Relaxed structures: Mg3Zn3S4Se2

In Mg3Zn3S4Se2, every Zn atom was replaced by Cd or Hg. Each began in the structure of Mg3Zn3S4Se2, and the atoms and the lattice relaxed within its symmetry.

Mg3Zn3S4Se2 (P3m1), relaxed in PBEsol (VASP):
{"group": "P3m1", "cell": {"a": 3.952, "c": 19.471}, "sites": [["Mg", "1b", "1/3", "2/3", 0.6518], ["Mg", "1c", "2/3", "1/3", 0.1735], ["Mg", "1c", "2/3", "1/3", 0.8362], ["S", "1b", "1/3", "2/3", 0.1318], ["S", "1b", "1/3", "2/3", 0.4553], ["S", "1c", "2/3", "1/3", 0.2995], ["S", "1c", "2/3", "1/3", 0.6103], ["Se", "1b", "1/3", "2/3", 0.7836], ["Se", "1c", "2/3", "1/3", 0.9686], ["Zn", "1b", "1/3", "2/3", 0.0129], ["Zn", "1b", "1/3", "2/3", 0.3355], ["Zn", "1c", "2/3", "1/3", 0.4908]]}

Mg3Zn3S4Se2 (P3m1), relaxed in r2SCAN0 (VASP):
{"group": "P3m1", "cell": {"a": 3.958, "c": 19.458}, "sites": [["Mg", "1b", "1/3", "2/3", 0.6532], ["Mg", "1c", "2/3", "1/3", 0.1727], ["Mg", "1c", "2/3", "1/3", 0.8357], ["S", "1b", "1/3", "2/3", 0.1318], ["S", "1b", "1/3", "2/3", 0.4554], ["S", "1c", "2/3", "1/3", 0.2983], ["S", "1c", "2/3", "1/3", 0.6121], ["Se", "1b", "1/3", "2/3", 0.7848], ["Se", "1c", "2/3", "1/3", 0.9675], ["Zn", "1b", "1/3", "2/3", 0.0119], ["Zn", "1b", "1/3", "2/3", 0.3349], ["Zn", "1c", "2/3", "1/3", 0.4917]]}

Mg3Cd3S4Se2 (P3m1), relaxed in PBEsol (VASP):
{"group": "P3m1", "cell": {"a": 4.136, "c": 20.095}, "sites": [["Cd", "1b", "1/3", "2/3", 0.0094], ["Cd", "1b", "1/3", "2/3", 0.3315], ["Cd", "1c", "2/3", "1/3", 0.4989], ["Mg", "1b", "1/3", "2/3", 0.6585], ["Mg", "1c", "2/3", "1/3", 0.1685], ["Mg", "1c", "2/3", "1/3", 0.8301], ["S", "1b", "1/3", "2/3", 0.135], ["S", "1b", "1/3", "2/3", 0.4577], ["S", "1c", "2/3", "1/3", 0.2905], ["S", "1c", "2/3", "1/3", 0.6249], ["Se", "1b", "1/3", "2/3", 0.7866], ["Se", "1c", "2/3", "1/3", 0.9584]]}

Mg3Cd3S4Se2 (P3m1), relaxed in r2SCAN (VASP):
{"group": "P3m1", "cell": {"a": 4.152, "c": 20.232}, "sites": [["Cd", "1b", "1/3", "2/3", 0.0088], ["Cd", "1b", "1/3", "2/3", 0.3314], ["Cd", "1c", "2/3", "1/3", 0.4998], ["Mg", "1b", "1/3", "2/3", 0.6598], ["Mg", "1c", "2/3", "1/3", 0.1683], ["Mg", "1c", "2/3", "1/3", 0.8298], ["S", "1b", "1/3", "2/3", 0.1346], ["S", "1b", "1/3", "2/3", 0.4577], ["S", "1c", "2/3", "1/3", 0.2894], ["S", "1c", "2/3", "1/3", 0.6261], ["Se", "1b", "1/3", "2/3", 0.7872], ["Se", "1c", "2/3", "1/3", 0.9571]]}

Mg3Cd3S4Se2 (P3m1), relaxed in r2SCAN0 (VASP):
{"group": "P3m1", "cell": {"a": 4.135, "c": 20.171}, "sites": [["Cd", "1b", "1/3", "2/3", 0.0085], ["Cd", "1b", "1/3", "2/3", 0.3313], ["Cd", "1c", "2/3", "1/3", 0.4998], ["Mg", "1b", "1/3", "2/3", 0.6602], ["Mg", "1c", "2/3", "1/3", 0.1683], ["Mg", "1c", "2/3", "1/3", 0.83], ["S", "1b", "1/3", "2/3", 0.1343], ["S", "1b", "1/3", "2/3", 0.4576], ["S", "1c", "2/3", "1/3", 0.2894], ["S", "1c", "2/3", "1/3", 0.6261], ["Se", "1b", "1/3", "2/3", 0.7874], ["Se", "1c", "2/3", "1/3", 0.9572]]}

Mg3Hg3S4Se2 (P3m1), relaxed in PBEsol (VASP):
{"group": "P3m1", "cell": {"a": 4.158, "c": 20.176}, "sites": [["Hg", "1b", "1/3", "2/3", 0.0099], ["Hg", "1b", "1/3", "2/3", 0.3308], ["Hg", "1c", "2/3", "1/3", 0.5001], ["Mg", "1b", "1/3", "2/3", 0.659], ["Mg", "1c", "2/3", "1/3", 0.1674], ["Mg", "1c", "2/3", "1/3", 0.8291], ["S", "1b", "1/3", "2/3", 0.1356], ["S", "1b", "1/3", "2/3", 0.4576], ["S", "1c", "2/3", "1/3", 0.2894], ["S", "1c", "2/3", "1/3", 0.627], ["Se", "1b", "1/3", "2/3", 0.7868], ["Se", "1c", "2/3", "1/3", 0.9574]]}

Mg3Hg3S4Se2 (P3m1), relaxed in r2SCAN (VASP):
{"group": "P3m1", "cell": {"a": 4.169, "c": 20.343}, "sites": [["Hg", "1b", "1/3", "2/3", 0.0095], ["Hg", "1b", "1/3", "2/3", 0.3312], ["Hg", "1c", "2/3", "1/3", 0.5012], ["Mg", "1b", "1/3", "2/3", 0.6603], ["Mg", "1c", "2/3", "1/3", 0.1672], ["Mg", "1c", "2/3", "1/3", 0.8288], ["S", "1b", "1/3", "2/3", 0.1352], ["S", "1b", "1/3", "2/3", 0.4577], ["S", "1c", "2/3", "1/3", 0.2881], ["S", "1c", "2/3", "1/3", 0.628], ["Se", "1b", "1/3", "2/3", 0.7871], ["Se", "1c", "2/3", "1/3", 0.9558]]}

Mg3Hg3S4Se2 (P3m1), relaxed in r2SCAN0 (VASP):
{"group": "P3m1", "cell": {"a": 4.145, "c": 20.245}, "sites": [["Hg", "1b", "1/3", "2/3", 0.0092], ["Hg", "1b", "1/3", "2/3", 0.3313], ["Hg", "1c", "2/3", "1/3", 0.5008], ["Mg", "1b", "1/3", "2/3", 0.6603], ["Mg", "1c", "2/3", "1/3", 0.1674], ["Mg", "1c", "2/3", "1/3", 0.8293], ["S", "1b", "1/3", "2/3", 0.1347], ["S", "1b", "1/3", "2/3", 0.4577], ["S", "1c", "2/3", "1/3", 0.2886], ["S", "1c", "2/3", "1/3", 0.6272], ["Se", "1b", "1/3", "2/3", 0.7872], ["Se", "1c", "2/3", "1/3", 0.9564]]}

Mg3Hg3S4Se2 (P3m1), relaxed in HSE06 (VASP):
{"group": "P3m1", "cell": {"a": 4.171, "c": 20.314}, "sites": [["Hg", "1b", "1/3", "2/3", 0.0091], ["Hg", "1b", "1/3", "2/3", 0.331], ["Hg", "1c", "2/3", "1/3", 0.5008], ["Mg", "1b", "1/3", "2/3", 0.6602], ["Mg", "1c", "2/3", "1/3", 0.1674], ["Mg", "1c", "2/3", "1/3", 0.8291], ["S", "1b", "1/3", "2/3", 0.1348], ["S", "1b", "1/3", "2/3", 0.4577], ["S", "1c", "2/3", "1/3", 0.2886], ["S", "1c", "2/3", "1/3", 0.6274], ["Se", "1b", "1/3", "2/3", 0.7872], ["Se", "1c", "2/3", "1/3", 0.9566]]}

Mg3Cd3S4Se2 (P3m1), held on the lattice of Mg3Zn3S4Se2, relaxed in PBEsol (VASP):
{"group": "P3m1", "cell": {"a": 3.952, "c": 19.471}, "sites": [["Cd", "1b", "1/3", "2/3", 0.0109], ["Cd", "1b", "1/3", "2/3", 0.3321], ["Cd", "1c", "2/3", "1/3", 0.501], ["Mg", "1b", "1/3", "2/3", 0.6589], ["Mg", "1c", "2/3", "1/3", 0.1678], ["Mg", "1c", "2/3", "1/3", 0.8298], ["S", "1b", "1/3", "2/3", 0.1355], ["S", "1b", "1/3", "2/3", 0.4573], ["S", "1c", "2/3", "1/3", 0.2888], ["S", "1c", "2/3", "1/3", 0.6263], ["Se", "1b", "1/3", "2/3", 0.7855], ["Se", "1c", "2/3", "1/3", 0.9561]]}

Mg3Cd3S4Se2 (P3m1), held on the lattice of Mg3Zn3S4Se2, relaxed in r2SCAN (VASP):
{"group": "P3m1", "cell": {"a": 3.968, "c": 19.508}, "sites": [["Cd", "1b", "1/3", "2/3", 0.0101], ["Cd", "1b", "1/3", "2/3", 0.3319], ["Cd", "1c", "2/3", "1/3", 0.5017], ["Mg", "1b", "1/3", "2/3", 0.66], ["Mg", "1c", "2/3", "1/3", 0.1673], ["Mg", "1c", "2/3", "1/3", 0.8292], ["S", "1b", "1/3", "2/3", 0.1353], ["S", "1b", "1/3", "2/3", 0.4576], ["S", "1c", "2/3", "1/3", 0.2879], ["S", "1c", "2/3", "1/3", 0.6276], ["Se", "1b", "1/3", "2/3", 0.7862], ["Se", "1c", "2/3", "1/3", 0.955]]}

Mg3Cd3S4Se2 (P3m1), held on the lattice of Mg3Zn3S4Se2, relaxed in r2SCAN0 (VASP):
{"group": "P3m1", "cell": {"a": 3.959, "c": 19.459}, "sites": [["Cd", "1b", "1/3", "2/3", 0.0097], ["Cd", "1b", "1/3", "2/3", 0.3318], ["Cd", "1c", "2/3", "1/3", 0.5016], ["Mg", "1b", "1/3", "2/3", 0.6603], ["Mg", "1c", "2/3", "1/3", 0.1674], ["Mg", "1c", "2/3", "1/3", 0.8294], ["S", "1b", "1/3", "2/3", 0.135], ["S", "1b", "1/3", "2/3", 0.4576], ["S", "1c", "2/3", "1/3", 0.2879], ["S", "1c", "2/3", "1/3", 0.6276], ["Se", "1b", "1/3", "2/3", 0.7865], ["Se", "1c", "2/3", "1/3", 0.9552]]}

Mg3Cd3S4Se2 (P3m1), held on the lattice of Mg3Zn3S4Se2, relaxed in HSE06 (VASP):
{"group": "P3m1", "cell": {"a": 3.983, "c": 19.546}, "sites": [["Cd", "1b", "1/3", "2/3", 0.0097], ["Cd", "1b", "1/3", "2/3", 0.3317], ["Cd", "1c", "2/3", "1/3", 0.5014], ["Mg", "1b", "1/3", "2/3", 0.66], ["Mg", "1c", "2/3", "1/3", 0.1675], ["Mg", "1c", "2/3", "1/3", 0.8293], ["S", "1b", "1/3", "2/3", 0.1351], ["S", "1b", "1/3", "2/3", 0.4577], ["S", "1c", "2/3", "1/3", 0.2882], ["S", "1c", "2/3", "1/3", 0.6275], ["Se", "1b", "1/3", "2/3", 0.7864], ["Se", "1c", "2/3", "1/3", 0.9555]]}
